Relaxed structures: PtVMoSe6

One point defect at a time was put into a sheet of PtVMoSe6: Se vacancy (next to 2 Mo and 1 V); Se vacancy (next to 2 Mo and 1 Pt); Mo-on-Se antisite (next to 2 Mo and 1 Pt). The perfect cell has 27 atoms. Its lattice was held, and the atoms relaxed.

A sheet of PtVMoSe6, relaxed in PBEsol:
27
Lattice="1.7724 -9.553 0 8.1187 6.4473 0 0 0 16.5737" pbc="T T F"
Se 7.879 -3.479 6.454
Se 7.288 -0.295 6.454
Se 6.697 2.89 6.454
Se 2.461 -7.778 6.898
Se 5.436 -5.579 6.865
Se 1.87 -4.594 6.898
Se 4.845 -2.395 6.865
Se 1.28 -1.41 6.898
Se 4.254 0.789 6.865
V 6.983 -1.998 8.183
V 6.392 1.186 8.183
V 5.801 4.37 8.183
Pt 3.904 -4.217 8.278
Mo 9.486 -3.181 8.348
Pt 3.314 -1.032 8.278
Mo 8.895 0.003 8.348
Pt 2.723 2.152 8.278
Mo 8.304 3.188 8.348
Se 5.966 -3.834 9.603
Se 5.375 -0.65 9.603
Se 4.784 2.535 9.603
Se 2.963 -6.038 9.721
Se 2.372 -2.854 9.721
Se 1.781 0.33 9.721
Se 8.514 -1.714 10.11
Se 7.923 1.47 10.11
Se 7.332 4.654 10.11

A sheet of PtVMoSe6, relaxed in r2SCAN:
27
Lattice="1.8637 -10.0449 0 8.0829 6.695 0 0 0 16.5737" pbc="T T F"
Se 7.917 -3.726 6.527
Se 7.296 -0.378 6.527
Se 6.675 2.97 6.527
Se 2.504 -8.194 6.915
Se 5.429 -5.92 6.873
Se 1.883 -4.846 6.915
Se 4.808 -2.571 6.873
Se 1.262 -1.498 6.915
Se 4.187 0.777 6.873
V 6.981 -2.168 8.192
V 6.36 1.18 8.192
V 5.738 4.528 8.192
Pt 3.953 -4.462 8.261
Pt 3.332 -1.114 8.261
Pt 2.71 2.235 8.261
Mo 9.567 -3.42 8.365
Mo 8.945 -0.072 8.365
Mo 8.324 3.276 8.365
Se 6.035 -4.076 9.581
Se 5.413 -0.727 9.581
Se 4.792 2.621 9.581
Se 3.114 -6.349 9.678
Se 2.492 -3.001 9.678
Se 1.871 0.347 9.678
Se 8.582 -1.871 10.067
Se 7.961 1.477 10.067
Se 7.34 4.825 10.067

A neutral Se vacancy (next to 2 Mo and 1 V) in a sheet of PtVMoSe6, 27-atom cell, relaxed in PBEsol:
26
Lattice="1.7724 -9.553 0 8.1187 6.4473 0 0 0 16.5737" pbc="T T F"
Se 7.265 -0.292 6.449
Se 6.676 2.879 6.449
Se 7.901 -3.475 6.458
Se 2.414 -7.816 6.839
Se 1.222 -1.392 6.839
Se 5.449 -5.53 6.859
Se 1.864 -4.595 6.945
Se 4.875 -2.436 6.859
Se 4.189 0.777 6.925
V 7.005 -2.014 8.191
V 6.38 1.184 8.197
V 5.816 4.393 8.191
Pt 4.45 -7.344 8.26
Pt 3.915 -4.215 8.332
Pt 3.291 -1.101 8.26
Mo 8.986 -0.087 8.279
Mo 8.357 3.305 8.279
Mo 9.488 -3.181 8.37
Se 6.01 -3.826 9.626
Se 5.388 -0.652 9.571
Se 4.796 2.541 9.571
Se 1.824 0.338 9.681
Se 2.877 -5.971 9.777
Se 2.316 -2.948 9.777
Se 8.524 -1.63 10.129
Se 7.372 4.579 10.129

A neutral Se vacancy (next to 2 Mo and 1 Pt) in a sheet of PtVMoSe6, 27-atom cell, relaxed in PBEsol:
26
Lattice="1.7724 -9.553 0 8.1187 6.4473 0 0 0 16.5737" pbc="T T F"
Se 6.678 2.886 6.442
Se 7.983 -3.52 6.483
Se 7.371 -0.22 6.483
Se 4.99 -2.368 6.772
Se 5.312 -5.588 6.939
Se 1.855 -4.624 6.867
Se 1.254 -1.388 6.867
Se 4.136 0.753 6.939
V 7.101 -1.976 8.135
Pt 3.895 -4.055 8.249
Pt 3.363 -1.186 8.249
V 6.344 1.231 8.206
V 5.773 4.311 8.206
Pt 4.442 -7.411 8.333
Mo 8.329 3.192 8.335
Mo 8.847 0.223 8.425
Mo 7.747 6.15 8.425
Se 2.978 -5.925 9.648
Se 5.984 -3.766 9.566
Se 5.416 -0.707 9.566
Se 1.836 0.23 9.648
Se 4.78 2.534 9.597
Se 2.306 -2.866 9.78
Se 8.655 -1.688 10.033
Se 7.785 1.515 10.159
Se 7.219 4.563 10.159

A neutral Se vacancy (next to 2 Mo and 1 Pt) in a sheet of PtVMoSe6, 27-atom cell, relaxed in r2SCAN:
26
Lattice="1.8637 -10.0449 0 8.0829 6.695 0 0 0 16.5737" pbc="T T F"
Se 6.665 2.968 6.494
Se 7.997 -3.766 6.577
Se 7.356 -0.312 6.577
Se 4.876 -2.559 6.799
Se 5.361 -5.963 6.923
Se 1.881 -4.86 6.88
Se 1.255 -1.485 6.88
Se 4.107 0.792 6.923
Pt 3.964 -4.391 8.226
V 7.038 -2.158 8.177
Pt 3.367 -1.175 8.226
V 6.344 1.238 8.213
V 5.745 4.468 8.213
Pt 4.539 -7.817 8.304
Mo 8.35 3.281 8.34
Mo 8.869 0.227 8.468
Mo 7.739 6.318 8.468
Se 3.106 -6.273 9.63
Se 6.031 -4.039 9.553
Se 5.423 -0.762 9.553
Se 1.891 0.273 9.63
Se 4.769 2.617 9.566
Se 2.477 -3.004 9.689
Se 8.725 -1.845 9.895
Se 7.828 1.572 10.154
Se 7.25 4.689 10.154

A neutral Mo-on-Se antisite (next to 2 Mo and 1 Pt) in a sheet of PtVMoSe6, 27-atom cell, relaxed in PBEsol:
27
Lattice="1.7724 -9.553 0 8.1187 6.4473 0 0 0 16.5737" pbc="T T F"
Se 6.75 2.899 6.423
Se 7.848 -3.444 6.525
Se 7.272 -0.339 6.525
Se 5.492 -5.608 6.787
Se 1.984 -5.044 6.772
Se 1.224 -0.949 6.772
Se 4.297 0.836 6.787
Se 4.766 -2.41 6.921
Mo 2.426 -7.785 7.062
Pt 3.924 -4.325 8.228
Pt 3.293 -0.924 8.228
V 6.397 1.253 8.17
Pt 2.788 2.164 8.229
V 5.83 4.31 8.17
V 6.899 -2.014 8.279
Mo 8.368 3.2 8.286
Mo 9.411 -3.032 8.451
Mo 8.879 -0.163 8.451
Se 5.932 -3.905 9.6
Se 2.446 -2.84 9.582
Se 5.318 -0.596 9.6
Se 2.985 -6.153 9.743
Se 1.761 0.445 9.743
Se 4.893 2.555 9.674
Se 7.941 1.537 10.041
Se 7.373 4.598 10.041
Se 8.329 -1.749 10.29
